Relaxed structures: Ba7Al10

One point defect at a time was put into Ba7Al10: Al vacancy (site 2 of 3); Ba vacancy (13-fold site). The perfect cell has 34 atoms. Its lattice was held, and the atoms relaxed.

Ba7Al10 (R-3m), relaxed in r2SCAN:
{"group": "R-3m", "cell": {"a": 6.057, "c": 49.403}, "sites": [["Al", "6c", 0, 0, 0.2168], ["Al", "6c", 0, 0, 0.2986], ["Al", "18h", 0.0173, 0.5086, 0.5914], ["Ba", "3a", 0, 0, 0], ["Ba", "6c", 0, 0, 0.14], ["Ba", "6c", 0, 0, 0.3707], ["Ba", "6c", 0, 0, 0.4467]]}

Ba7Al10 (R-3m), relaxed in PBEsol:
{"group": "R-3m", "cell": {"a": 5.964, "c": 48.495}, "sites": [["Al", "6c", 0, 0, 0.2154], ["Al", "6c", 0, 0, 0.2998], ["Al", "18h", 0.0155, 0.5077, 0.5913], ["Ba", "3a", 0, 0, 0], ["Ba", "6c", 0, 0, 0.1398], ["Ba", "6c", 0, 0, 0.3711], ["Ba", "6c", 0, 0, 0.4475]]}

Ba7Al10 (R-3m), relaxed in r2SCAN+rVV10:
{"group": "R-3m", "cell": {"a": 6.028, "c": 49.125}, "sites": [["Al", "6c", 0, 0, 0.2164], ["Al", "6c", 0, 0, 0.2989], ["Al", "18h", 0.0167, 0.5084, 0.5914], ["Ba", "3a", 0, 0, 0], ["Ba", "6c", 0, 0, 0.1401], ["Ba", "6c", 0, 0, 0.3708], ["Ba", "6c", 0, 0, 0.4471]]}

A neutral Al vacancy (site 2 of 3) in Ba7Al10 (R-3m), 34-atom cell, relaxed in r2SCAN:
33
Lattice="3.0286 5.2458 0 -3.0286 5.2458 0 -3.0286 -1.7486 32.9355" pbc="T T T"
Ba 0 0 0.01
Al 0 6.994 1.727
Ba 0 3.497 1.853
Al -1.595 6.074 3.733
Al 1.595 6.074 3.733
Al 0 8.836 3.733
Ba 0 3.497 5.621
Al 0 6.994 5.769
Ba -3.029 5.246 6.978
Ba 0 6.994 9.541
Al -3.029 5.246 10.815
Ba 0 3.497 11.043
Al -1.6 0.924 12.884
Al -3.029 3.398 12.884
Al -1.429 6.169 12.884
Ba 0 3.497 14.656
Ba -3.029 1.749 16.63
Al 0 3.497 18.085
Ba -3.029 5.246 18.122
Al -1.603 2.572 20.085
Al 0 5.348 20.085
Al -1.426 7.818 20.085
Ba -3.029 5.246 21.99
Al 0 3.497 22.119
Ba -3.029 1.749 23.329
Ba 0 3.497 25.96
Al -3.029 1.749 27.142
Ba -3.029 5.246 27.304
Al -3.029 -0.089 29.187
Al -4.62 2.667 29.187
Al -1.437 2.667 29.187
Ba -3.029 5.246 31.072
Al -3.029 1.749 31.195

A neutral Al vacancy (site 2 of 3) in Ba7Al10 (R-3m), 34-atom cell, relaxed in PBEsol:
33
Lattice="2.9821 5.1652 0 -2.9821 5.1652 0 -2.9821 -1.7217 32.33" pbc="T T T"
Ba 0 0 0.009
Al 0 6.887 1.638
Ba 0 3.443 1.839
Al -1.563 5.985 3.671
Al 1.563 5.985 3.671
Al 0 8.691 3.671
Ba 0 3.443 5.556
Al 0 6.887 5.729
Ba -2.982 5.165 6.842
Ba 0 6.887 9.374
Al -2.982 5.165 10.544
Ba 0 3.443 10.831
Al -1.556 0.898 12.648
Al -2.982 3.368 12.648
Al -1.426 6.064 12.648
Ba 0 3.443 14.378
Ba -2.982 1.722 16.312
Al 0 3.443 17.716
Ba -2.982 5.165 17.774
Al -1.569 2.537 19.726
Al 0 5.256 19.726
Al -1.413 7.703 19.726
Ba -2.982 5.165 21.615
Al 0 3.443 21.783
Ba -2.982 1.722 22.895
Ba 0 3.443 25.494
Al -2.982 1.722 26.577
Ba -2.982 5.165 26.767
Al -2.982 -0.078 28.644
Al -4.541 2.622 28.644
Al -1.423 2.622 28.644
Ba -2.982 5.165 30.482
Al -2.982 1.722 30.682

A neutral Ba vacancy (13-fold site) in Ba7Al10 (R-3m), 34-atom cell, relaxed in r2SCAN:
33
Lattice="3.0286 5.2458 0 -3.0286 5.2458 0 -3.0286 -1.7486 32.9355" pbc="T T T"
Ba -3.029 5.246 0.275
Al 0 6.994 1.73
Ba 0 3.497 2.058
Al -1.581 6.082 3.717
Al 1.581 6.082 3.717
Al 0 8.82 3.717
Al 0 6.994 5.713
Ba -3.029 5.246 6.705
Ba 0 6.994 9.519
Al -3.029 5.246 10.628
Ba 0 3.497 10.798
Al -1.585 0.915 12.688
Al -3.029 3.416 12.688
Al -1.444 6.161 12.688
Ba 0 3.497 14.589
Al -3.029 5.246 14.706
Ba -3.029 1.749 16.488
Al 0 3.497 18.168
Ba -3.029 5.246 18.291
Al -1.593 2.577 20.172
Al 0 5.337 20.172
Al -1.435 7.823 20.172
Ba -3.029 5.246 22.06
Al 0 3.497 22.212
Ba -3.029 1.749 23.386
Ba 0 3.497 26.04
Al -3.029 1.749 27.19
Ba -3.029 5.246 27.38
Al -3.029 -0.083 29.248
Al -4.615 2.665 29.248
Al -1.442 2.665 29.248
Ba -3.029 5.246 31.125
Al -3.029 1.749 31.261

A neutral Ba vacancy (13-fold site) in Ba7Al10 (R-3m), 34-atom cell, relaxed in PBEsol:
33
Lattice="2.9821 5.1652 0 -2.9821 5.1652 0 -2.9821 -1.7217 32.33" pbc="T T T"
Ba -2.982 5.165 0.208
Al 0 6.887 1.637
Ba 0 3.443 2.014
Al -1.556 5.988 3.647
Al 1.556 5.988 3.647
Al 0 8.684 3.647
Al 0 6.887 5.663
Ba -2.982 5.165 6.614
Ba 0 6.887 9.347
Al -2.982 5.165 10.39
Ba 0 3.443 10.57
Al -1.557 0.899 12.462
Al -2.982 3.368 12.462
Al -1.425 6.064 12.462
Ba 0 3.443 14.309
Al -2.982 5.165 14.502
Ba -2.982 1.722 16.174
Al 0 3.443 17.782
Ba -2.982 5.165 17.982
Al -1.561 2.542 19.813
Al 0 5.246 19.813
Al -1.421 7.708 19.813
Ba -2.982 5.165 21.693
Al 0 3.443 21.876
Ba -2.982 1.722 22.952
Ba 0 3.443 25.574
Al -2.982 1.722 26.626
Ba -2.982 5.165 26.838
Al -2.982 -0.074 28.707
Al -4.537 2.62 28.707
Al -1.427 2.62 28.707
Ba -2.982 5.165 30.523
Al -2.982 1.722 30.752

A neutral Ba vacancy (13-fold site) in Ba7Al10 (R-3m), 34-atom cell, relaxed in r2SCAN+rVV10:
33
Lattice="3.0142 5.2208 0 -3.0142 5.2208 0 -3.0142 -1.7403 32.7499" pbc="T T T"
Ba -3.014 5.221 0.234
Al 0 6.961 1.705
Ba 0 3.481 2.032
Al -1.571 6.054 3.701
Al 1.571 6.054 3.701
Al 0 8.775 3.701
Al 0 6.961 5.705
Ba -3.014 5.221 6.692
Ba 0 6.961 9.463
Al -3.014 5.221 10.557
Ba 0 3.481 10.717
Al -1.576 0.91 12.62
Al -3.014 3.401 12.62
Al -1.438 6.131 12.62
Ba 0 3.481 14.506
Al -3.014 5.221 14.64
Ba -3.014 1.74 16.386
Al 0 3.481 18.056
Ba -3.014 5.221 18.194
Al -1.583 2.567 20.064
Al 0 5.308 20.064
Al -1.431 7.787 20.064
Ba -3.014 5.221 21.958
Al 0 3.481 22.109
Ba -3.014 1.74 23.261
Ba 0 3.481 25.89
Al -3.014 1.74 27.02
Ba -3.014 5.221 27.204
Al -3.014 -0.081 29.082
Al -4.592 2.651 29.082
Al -1.437 2.651 29.082
Ba -3.014 5.221 30.942
Al -3.014 1.74 31.1
